Relaxed structures: LaSi2TaO8

In LaSi2TaO8, every La atom was replaced by Sc, Y or Lu. Each began in the structure of LaSi2TaO8, and the atoms and the lattice relaxed within its symmetry.

LaSi2TaO8 (I-4m2), relaxed in r2SCAN (our DFT code):
{"group": "I-4m2", "cell": {"a": 6.88, "c": 5.985}, "sites": [["La", "2a", 0, 0, 0], ["O", "8i", 0, 0.1978, 0.3429], ["O", "8i", 0, 0.3344, 0.9435], ["Si", "2b", 0, 0, 0.5], ["Si", "2d", 0, 0.5, 0.75], ["Ta", "2c", 0, 0.5, 0.25]]}

LaSi2TaO8 (I-4m2), relaxed in SG4 (VASP):
{"group": "I-4m2", "cell": {"a": 6.864, "c": 5.977}, "sites": [["La", "2a", 0, 0, 0], ["O", "8i", 0, 0.1984, 0.3414], ["O", "8i", 0, 0.3333, 0.9447], ["Si", "2b", 0, 0, 0.5], ["Si", "2d", 0, 0.5, 0.75], ["Ta", "2c", 0, 0.5, 0.25]]}

ScSi2TaO8 (I-4m2), relaxed in r2SCAN (our DFT code):
{"group": "I-4m2", "cell": {"a": 6.485, "c": 5.908}, "sites": [["O", "8i", 0, 0.1928, 0.3249], ["O", "8i", 0, 0.3187, 0.9387], ["Sc", "2a", 0, 0, 0], ["Si", "2b", 0, 0, 0.5], ["Si", "2d", 0, 0.5, 0.75], ["Ta", "2c", 0, 0.5, 0.25]]}

ScSi2TaO8 (I-4m2), relaxed in SG4 (VASP):
{"group": "I-4m2", "cell": {"a": 6.489, "c": 5.907}, "sites": [["O", "8i", 0, 0.1929, 0.3235], ["O", "8i", 0, 0.3184, 0.9403], ["Sc", "2a", 0, 0, 0], ["Si", "2b", 0, 0, 0.5], ["Si", "2d", 0, 0.5, 0.75], ["Ta", "2c", 0, 0.5, 0.25]]}

YSi2TaO8 (I-4m2), relaxed in r2SCAN (our DFT code):
{"group": "I-4m2", "cell": {"a": 6.671, "c": 5.938}, "sites": [["O", "8i", 0, 0.1948, 0.3323], ["O", "8i", 0, 0.3266, 0.9409], ["Si", "2b", 0, 0, 0.5], ["Si", "2d", 0, 0.5, 0.75], ["Ta", "2c", 0, 0.5, 0.25], ["Y", "2a", 0, 0, 0]]}

YSi2TaO8 (I-4m2), relaxed in SG4 (VASP):
{"group": "I-4m2", "cell": {"a": 6.665, "c": 5.935}, "sites": [["O", "8i", 0, 0.1952, 0.3308], ["O", "8i", 0, 0.3259, 0.9422], ["Si", "2b", 0, 0, 0.5], ["Si", "2d", 0, 0.5, 0.75], ["Ta", "2c", 0, 0.5, 0.25], ["Y", "2a", 0, 0, 0]]}

LuSi2TaO8 (I-4m2), relaxed in r2SCAN (our DFT code):
{"group": "I-4m2", "cell": {"a": 6.614, "c": 5.925}, "sites": [["Lu", "2a", 0, 0, 0], ["O", "8i", 0, 0.1941, 0.3296], ["O", "8i", 0, 0.3243, 0.9401], ["Si", "2b", 0, 0, 0.5], ["Si", "2d", 0, 0.5, 0.75], ["Ta", "2c", 0, 0.5, 0.25]]}

LuSi2TaO8 (I-4m2), relaxed in SG4 (VASP):
{"group": "I-4m2", "cell": {"a": 6.623, "c": 5.925}, "sites": [["Lu", "2a", 0, 0, 0], ["O", "8i", 0, 0.1945, 0.3287], ["O", "8i", 0, 0.3242, 0.9417], ["Si", "2b", 0, 0, 0.5], ["Si", "2d", 0, 0.5, 0.75], ["Ta", "2c", 0, 0.5, 0.25]]}

LuSi2TaO8 (I-4m2), held on the lattice of LaSi2TaO8, relaxed in r2SCAN (our DFT code):
{"group": "I-4m2", "cell": {"a": 6.88, "c": 5.985}, "sites": [["Lu", "2a", 0, 0, 0], ["O", "8i", 0, 0.19, 0.3285], ["O", "8i", 0, 0.3294, 0.9432], ["Si", "2b", 0, 0, 0.5], ["Si", "2d", 0, 0.5, 0.75], ["Ta", "2c", 0, 0.5, 0.25]]}

LuSi2TaO8 (I-4m2), held on the lattice of LaSi2TaO8, relaxed in SG4 (VASP):
{"group": "I-4m2", "cell": {"a": 6.864, "c": 5.977}, "sites": [["Lu", "2a", 0, 0, 0], ["O", "8i", 0, 0.191, 0.3277], ["O", "8i", 0, 0.3287, 0.9445], ["Si", "2b", 0, 0, 0.5], ["Si", "2d", 0, 0.5, 0.75], ["Ta", "2c", 0, 0.5, 0.25]]}
